Relaxed structures from a DFT study of Y on Cd's site in CdS (P63mc)

They can include metastable forms and reference structures, such as a clean host or a free molecule. Learned potentials proposed many of the starting structures, and made any amorphous part.

A periodic cell (Cd23S24Y, charge +1), relaxed in r2SCAN+rVV10:
48
Lattice="8.2872 0 -6.7361 -4.1436 7.1769 -6.7361 4.1436 7.1769 6.7361" pbc="T T T"
Cd 2.051 8.354 -10.094
S 4.143 4.777 -7.571
S 2.086 8.362 -7.577
S 6.21 8.391 -7.579
Cd 2.075 5.975 -6.738
Cd 6.163 6.026 -6.726
Cd 0.058 9.577 -6.727
Cd 4.141 9.566 -6.732
Cd 8.281 9.572 -6.735
Cd 6.188 13.085 -6.728
S 4.163 2.407 -4.21
S 8.296 2.394 -4.199
S -2.082 5.985 -4.208
S 2.086 6.002 -4.204
S 6.216 5.986 -4.203
S 0.012 9.574 -4.204
S 4.151 9.575 -4.205
S 8.276 9.572 -4.202
S 6.225 13.158 -4.205
Cd 0.011 4.822 -3.429
Cd 4.145 4.797 -3.374
Cd 8.288 4.825 -3.36
Cd -2.027 8.358 -3.361
Cd 2.089 8.39 -3.365
Cd 6.21 8.377 -3.368
Cd 0.013 11.961 -3.37
Cd 4.158 11.957 -3.372
Cd 8.289 11.957 -3.368
S 2.135 1.153 -0.855
S -0.009 4.861 -0.857
S 10.278 8.322 -0.861
S 4.13 4.773 -0.841
S 8.259 4.769 -0.842
S 2.07 8.395 -0.829
S 6.183 8.353 -0.83
S 4.161 11.946 -0.833
S -0.008 11.962 -0.837
Y -0.013 2.387 -0.066
Cd 2.11 6.026 -0.001
Cd 6.196 5.966 0.001
Cd 4.14 9.568 0.022
Cd 8.214 9.573 -0.002
Cd 2.086 13.088 0
S 2.082 5.968 2.526
S 6.226 5.966 2.534
S 4.153 9.574 2.578
Cd 2.052 8.363 3.303
Cd 6.254 8.356 3.308

A periodic cell (Cd23S24Y, charge -1), relaxed in r2SCAN+rVV10:
48
Lattice="8.2872 0 -6.7361 -4.1436 7.1769 -6.7361 4.1436 7.1769 6.7361" pbc="T T T"
Cd 4.195 4.823 -10.199
Cd 2.065 8.329 -10.15
S 4.128 4.838 -7.631
S 2.072 8.355 -7.61
S 6.205 8.447 -7.592
Cd 4.113 9.658 -6.839
Cd 4.105 2.486 -6.716
Cd 2.044 5.965 -6.714
Cd -1.982 5.94 -6.63
Cd 6.021 6.146 -6.608
S 8.309 5.119 -6.483
S 8.309 2.26 -4.272
S 4.091 9.537 -4.292
S 6.238 13.131 -4.312
S 4.15 2.411 -4.191
S 1.787 5.837 -4.216
S -0.039 9.568 -4.24
S 8.319 9.57 -4.241
S -1.915 5.862 -4.133
S 5.95 5.996 -4.06
Cd 8.248 4.818 -3.753
Cd 2.015 8.237 -3.549
Cd 6.213 8.41 -3.471
Cd 4.169 11.936 -3.485
Cd -2.059 8.256 -3.392
Cd 3.863 4.801 -3.323
Cd 0.12 11.934 -3.347
Cd -0.059 4.319 -2.876
S 8.283 4.793 -1.076
S 2.055 8.369 -1.007
S 4.158 11.992 -0.972
S 2.149 1.119 -0.918
S 6.307 8.386 -0.946
S 4.085 4.812 -0.788
S 10.309 8.378 -0.78
S 0.087 11.967 -0.806
Cd 4.165 9.565 -0.309
Y 0.054 2.583 -0.25
Cd 6.258 5.98 -0.152
Cd 10.343 5.899 -0.132
Cd 4.176 2.409 -0.036
Cd 0.052 9.556 -0.035
Cd 2.288 6.225 0.279
S 4.187 9.378 2.168
S 6.272 5.938 2.402
S 2.213 6.077 2.804
Cd 6.193 8.338 3.235
Cd 2.176 8.549 3.398

A periodic cell (Cd47S48Y, charge +1), relaxed in r2SCAN+rVV10:
96
Lattice="0 0 13.4722 12.4308 7.1769 0 0 14.3539 0" pbc="T T T"
Cd 2.116 6.04 0.002
Cd 8.204 9.575 0.001
Cd 2.094 13.079 0.003
Cd 10.302 13.215 0.006
Cd 4.216 16.753 0.005
Cd 10.325 20.255 0.005
S 0.004 2.393 2.536
S 4.142 2.395 2.528
S 2.071 5.974 2.526
S 6.222 5.984 2.523
S 10.367 5.985 2.527
S 0.002 9.566 2.524
S 4.147 9.569 2.525
S 8.3 9.569 2.525
S 10.361 13.15 2.528
S 2.068 13.165 2.526
S 6.214 13.158 2.524
S 8.291 16.747 2.526
Cd 0.001 4.826 3.396
Cd 4.154 4.793 3.365
Cd 8.284 4.782 3.366
Cd 2.075 8.379 3.363
Cd 6.215 8.372 3.364
Cd 10.33 8.352 3.397
Cd 0.004 11.952 3.367
Cd 4.149 11.958 3.364
Cd 8.279 11.962 3.367
Cd 2.112 15.531 3.396
Cd 6.226 15.546 3.366
Cd 10.361 15.556 3.366
S 2.066 1.202 5.917
S 0.002 4.776 5.917
S 4.142 4.784 5.894
S 8.286 4.785 5.897
S 2.07 8.376 5.894
S 6.217 8.371 5.894
S 10.371 8.38 5.918
S 0.002 11.965 5.896
S 4.147 11.963 5.894
S 8.291 11.96 5.896
S 6.218 15.546 5.896
S 10.363 15.552 5.897
Cd 2.08 5.989 6.719
Cd 6.215 5.98 6.722
Cd 0.001 9.572 6.723
Cd 4.145 9.57 6.717
Cd 8.28 9.571 6.719
Cd 2.076 13.15 6.72
Cd 6.219 13.155 6.724
Cd 10.354 13.164 6.72
Cd 4.156 16.749 6.719
Cd 8.289 16.746 6.721
Cd 10.358 20.326 6.719
Cd 0.004 2.393 6.764
S 0.006 2.394 9.327
S 4.16 2.401 9.261
S 2.09 5.989 9.262
S 6.223 5.982 9.257
S 0.001 9.566 9.259
S 4.147 9.57 9.252
S 8.279 9.578 9.26
S 2.072 13.144 9.262
S 6.216 13.159 9.26
S 10.349 13.163 9.261
S 8.291 16.747 9.256
S 10.363 20.322 9.26
Cd 0.005 4.833 10.027
Cd 10.325 8.353 10.024
Cd 2.117 15.527 10.028
Cd 4.158 4.79 10.085
Cd 2.076 8.387 10.078
Cd 6.209 8.37 10.077
Cd 0.001 11.951 10.083
Cd 4.154 11.955 10.078
Cd 8.281 11.967 10.085
Cd 6.229 15.546 10.08
Cd 10.36 15.558 10.08
Cd 8.284 19.133 10.079
S 4.122 4.771 12.626
S 8.259 4.773 12.618
S 10.279 8.323 12.606
S 2.061 8.394 12.616
S 6.191 8.355 12.616
S 8.297 11.948 12.626
S 4.16 11.951 12.616
S 12.425 12.048 12.608
S 2.144 15.502 12.608
S 6.228 15.53 12.618
S 10.357 15.567 12.619
S 12.426 19.152 12.625
Y 12.427 9.565 13.392
Cd 6.201 5.972 13.466
Cd 4.138 9.567 13.467
Cd 6.219 13.148 13.467
Cd 8.281 16.742 13.468
Cd 12.425 16.752 13.467

A periodic cell (Cd23S24Y, charge +1), relaxed in HSE06:
48
Lattice="8.2872 0 -6.7361 -4.1436 7.1769 -6.7361 4.1436 7.1769 6.7361" pbc="T T T"
Cd 2.051 8.354 -10.094
S 4.143 4.777 -7.571
S 2.086 8.362 -7.577
S 6.21 8.391 -7.579
Cd 2.075 5.975 -6.738
Cd 6.163 6.026 -6.726
Cd 0.058 9.577 -6.727
Cd 4.141 9.566 -6.732
Cd 8.281 9.572 -6.735
Cd 6.188 13.085 -6.728
S 4.163 2.407 -4.21
S 8.296 2.394 -4.199
S -2.082 5.985 -4.208
S 2.086 6.002 -4.204
S 6.216 5.986 -4.203
S 0.012 9.574 -4.204
S 4.151 9.575 -4.205
S 8.276 9.572 -4.202
S 6.225 13.158 -4.205
Cd 0.011 4.822 -3.429
Cd 4.145 4.797 -3.374
Cd 8.288 4.825 -3.36
Cd -2.027 8.358 -3.361
Cd 2.089 8.39 -3.365
Cd 6.21 8.377 -3.368
Cd 0.013 11.961 -3.37
Cd 4.158 11.957 -3.372
Cd 8.289 11.957 -3.368
S 2.135 1.153 -0.855
S -0.009 4.861 -0.857
S 10.278 8.322 -0.861
S 4.13 4.773 -0.841
S 8.259 4.769 -0.842
S 2.07 8.395 -0.829
S 6.183 8.353 -0.83
S 4.161 11.946 -0.833
S -0.008 11.962 -0.837
Y -0.013 2.387 -0.066
Cd 2.11 6.026 -0.001
Cd 6.196 5.966 0.001
Cd 4.14 9.568 0.022
Cd 8.214 9.573 -0.002
Cd 2.086 13.088 0
S 2.082 5.968 2.526
S 6.226 5.966 2.534
S 4.153 9.574 2.578
Cd 2.052 8.363 3.303
Cd 6.254 8.356 3.308

A periodic cell (Cd23S24Y, net moment 1 μB), relaxed in HSE06:
48
Lattice="8.2872 0 -6.7361 -4.1436 7.1769 -6.7361 4.1436 7.1769 6.7361" pbc="T T T"
S 4.129 4.773 -7.586
S 2.094 8.36 -7.622
S 6.191 8.402 -7.632
Cd 6.133 6.05 -6.751
Cd 2.07 5.988 -6.746
Cd 0.075 9.573 -6.744
Cd 4.131 9.568 -6.742
Cd 8.255 9.56 -6.75
Cd 6.163 13.058 -6.747
S 8.298 2.397 -4.329
S 4.175 2.421 -4.214
S -2.078 5.988 -4.215
S 2.095 6.02 -4.212
S 6.223 6.005 -4.231
S 0.026 9.582 -4.221
S 4.156 9.582 -4.218
S 8.27 9.572 -4.215
S 6.226 13.154 -4.225
Cd 6.228 1.185 -3.413
Cd 0.02 4.846 -3.422
Cd 4.157 4.815 -3.387
Cd 8.288 4.805 -3.426
Cd -2.039 8.385 -3.421
Cd 2.097 8.403 -3.357
Cd 6.205 8.385 -3.354
Cd 0.038 11.966 -3.375
Cd 4.175 11.956 -3.351
Cd 8.291 11.958 -3.383
S 2.158 1.128 -0.858
S 4.128 4.769 -0.857
S 8.247 4.753 -0.904
S -0.017 4.896 -0.857
S 10.244 8.303 -0.864
S 6.165 8.344 -0.821
S 2.067 8.403 -0.82
S 4.163 11.929 -0.817
S -0.018 11.955 -0.846
Y -0.016 2.385 -0.208
Cd 6.204 5.946 -0.01
Cd 2.124 6.028 -0.002
Cd 8.193 9.577 0
Cd 2.08 13.065 0.001
Cd 4.134 9.561 0.076
S 2.097 5.965 2.519
S 6.249 5.966 2.523
S 4.158 9.575 2.642
Cd 6.284 8.35 3.312
Cd 2.033 8.354 3.305

A periodic cell (Cd23S24Y, charge -1), relaxed in HSE06:
48
Lattice="8.2872 0 -6.7361 -4.1436 7.1769 -6.7361 4.1436 7.1769 6.7361" pbc="T T T"
Cd 2.068 8.33 -10.158
S 4.124 4.824 -7.619
S 2.065 8.351 -7.609
S 6.207 8.432 -7.589
Cd 4.114 9.646 -6.845
Cd 4.106 2.47 -6.717
Cd 2.037 5.953 -6.717
Cd -1.993 5.933 -6.648
Cd 6.027 6.125 -6.611
S 8.305 5.098 -6.468
S 8.306 2.282 -4.276
S 4.1 9.546 -4.3
S 6.239 13.127 -4.313
S 4.147 2.407 -4.193
S 1.827 5.858 -4.212
S -0.025 9.571 -4.238
S 8.316 9.568 -4.241
S -1.939 5.884 -4.146
S 5.967 6 -4.072
Cd 8.258 4.83 -3.735
Cd 2.028 8.251 -3.532
Cd 6.217 8.409 -3.468
Cd 4.168 11.943 -3.489
Cd 8.335 11.99 -3.452
Cd -2.057 8.276 -3.393
Cd 0.12 11.944 -3.356
Cd 3.894 4.796 -3.318
Cd -0.06 4.331 -2.903
S 8.282 4.793 -1.051
S 2.06 8.371 -0.99
S 4.154 11.974 -0.972
S 2.126 1.13 -0.911
S 6.3 8.386 -0.947
S 4.09 4.805 -0.785
S 10.321 8.39 -0.783
S 0.072 11.959 -0.818
Y 0.037 2.593 -0.262
Cd 4.166 9.555 -0.285
Cd 6.253 5.983 -0.151
Cd 10.344 5.916 -0.136
Cd 4.166 2.4 -0.033
Cd 0.049 9.552 -0.037
Cd 2.276 6.213 0.267
S 4.184 9.366 2.18
S 6.271 5.949 2.399
S 2.218 6.081 2.785
Cd 6.187 8.344 3.24
Cd 2.175 8.541 3.402

A periodic cell (Cd23S24Y, charge +1), relaxed in DD-RSH-CAM:
48
Lattice="8.2872 0 -6.7361 -4.1436 7.1769 -6.7361 4.1436 7.1769 6.7361" pbc="T T T"
Cd 2.054 8.356 -10.096
S 4.149 4.774 -7.572
S 2.086 8.359 -7.579
S 6.211 8.392 -7.58
Cd 2.079 5.974 -6.737
Cd 6.165 6.029 -6.728
Cd 0.059 9.575 -6.727
Cd 4.14 9.565 -6.733
Cd 8.279 9.575 -6.736
Cd 6.185 13.087 -6.728
S 4.165 2.407 -4.212
S 8.295 2.395 -4.222
S -2.084 5.989 -4.211
S 2.087 6.002 -4.202
S 6.22 5.984 -4.205
S 0.007 9.573 -4.204
S 4.152 9.574 -4.205
S 8.276 9.573 -4.201
S 6.224 13.162 -4.206
Cd 0.01 4.826 -3.431
Cd 4.147 4.797 -3.373
Cd 8.287 4.821 -3.361
Cd -2.032 8.362 -3.362
Cd 2.088 8.391 -3.365
Cd 6.209 8.376 -3.366
Cd 0.014 11.96 -3.369
Cd 4.159 11.955 -3.368
Cd 8.287 11.958 -3.369
S 2.121 1.162 -0.852
S -0.01 4.844 -0.854
S 10.295 8.332 -0.857
S 4.126 4.77 -0.839
S 8.26 4.769 -0.843
S 2.069 8.396 -0.825
S 6.183 8.353 -0.827
S 4.163 11.945 -0.828
S -0.009 11.968 -0.836
Y -0.01 2.387 -0.073
Cd 2.108 6.025 -0.003
Cd 6.196 5.964 0
Cd 4.14 9.568 0.031
Cd 8.215 9.573 -0.004
Cd 2.087 13.09 -0.003
S 2.08 5.963 2.525
S 6.228 5.967 2.534
S 4.151 9.573 2.595
Cd 2.047 8.358 3.302
Cd 6.256 8.355 3.306

A periodic cell (Cd23S24Y, net moment 1 μB), relaxed in DD-RSH-CAM:
48
Lattice="8.2872 0 -6.7361 -4.1436 7.1769 -6.7361 4.1436 7.1769 6.7361" pbc="T T T"
S 4.137 4.772 -7.586
S 2.092 8.358 -7.622
S 6.195 8.402 -7.63
Cd 6.142 6.048 -6.75
Cd 8.26 9.562 -6.751
Cd 2.073 5.986 -6.748
Cd 0.073 9.572 -6.744
Cd 4.132 9.566 -6.744
Cd 6.165 13.065 -6.746
S 8.298 2.394 -4.337
S 4.175 2.419 -4.218
S -2.084 5.993 -4.215
S 2.098 6.02 -4.214
S 6.223 6.002 -4.229
S 0.025 9.58 -4.221
S 4.156 9.581 -4.221
S 8.269 9.571 -4.216
S 6.224 13.156 -4.225
Cd 6.226 1.187 -3.411
Cd 4.158 4.812 -3.386
Cd 8.286 4.801 -3.423
Cd 0.02 4.852 -3.433
Cd -2.042 8.387 -3.418
Cd 2.098 8.404 -3.355
Cd 6.204 8.384 -3.356
Cd 0.033 11.965 -3.377
Cd 4.173 11.952 -3.352
Cd 8.287 11.958 -3.383
S 2.141 1.14 -0.856
S 4.123 4.767 -0.854
S 8.248 4.755 -0.896
S -0.017 4.872 -0.859
S 10.266 8.319 -0.858
S 6.164 8.347 -0.821
S 2.07 8.4 -0.818
S 4.163 11.928 -0.817
S -0.016 11.959 -0.846
Y -0.009 2.389 -0.191
Cd 2.116 6.026 -0.003
Cd 6.202 5.95 -0.013
Cd 8.195 9.576 -0.004
Cd 2.081 13.069 -0.002
Cd 4.133 9.561 0.079
S 2.093 5.964 2.521
S 6.25 5.962 2.521
S 4.159 9.575 2.649
Cd 6.284 8.346 3.306
Cd 2.031 8.353 3.302

A periodic cell (Cd23S24Y, charge -1), relaxed in DD-RSH-CAM:
48
Lattice="8.2872 0 -6.7361 -4.1436 7.1769 -6.7361 4.1436 7.1769 6.7361" pbc="T T T"
Cd 4.198 4.812 -10.187
Cd 2.072 8.329 -10.158
S 4.119 4.821 -7.621
S 2.064 8.344 -7.609
S 6.203 8.426 -7.591
Cd 4.112 9.642 -6.848
Cd 4.099 2.468 -6.713
Cd 2.032 5.949 -6.715
Cd -1.998 5.929 -6.649
Cd 6.024 6.118 -6.611
S 8.309 5.104 -6.476
S 8.308 2.283 -4.273
S 4.1 9.55 -4.301
S 6.244 13.128 -4.313
S 4.149 2.404 -4.187
S 1.826 5.856 -4.211
S -0.023 9.571 -4.236
S 8.318 9.57 -4.243
S -1.934 5.887 -4.147
S 5.97 6.002 -4.067
Cd 8.259 4.832 -3.738
Cd 2.031 8.252 -3.535
Cd 6.217 8.414 -3.47
Cd 4.172 11.947 -3.493
Cd -2.053 8.279 -3.395
Cd 0.122 11.947 -3.359
Cd 3.898 4.792 -3.315
Cd -0.06 4.345 -2.914
S 8.282 4.79 -1.06
S 2.057 8.369 -0.995
S 4.15 11.978 -0.974
S 2.125 1.127 -0.906
S 6.298 8.382 -0.948
S 4.092 4.8 -0.783
S 10.314 8.383 -0.775
S 0.071 11.953 -0.821
Cd 4.164 9.557 -0.289
Y 0.04 2.588 -0.25
Cd 6.253 5.978 -0.152
Cd 10.342 5.908 -0.136
Cd 4.167 2.392 -0.032
Cd 0.044 9.547 -0.041
Cd 2.28 6.215 0.269
S 4.184 9.385 2.178
S 6.273 5.957 2.402
S 2.214 6.088 2.793
Cd 6.183 8.353 3.243
Cd 2.176 8.549 3.407
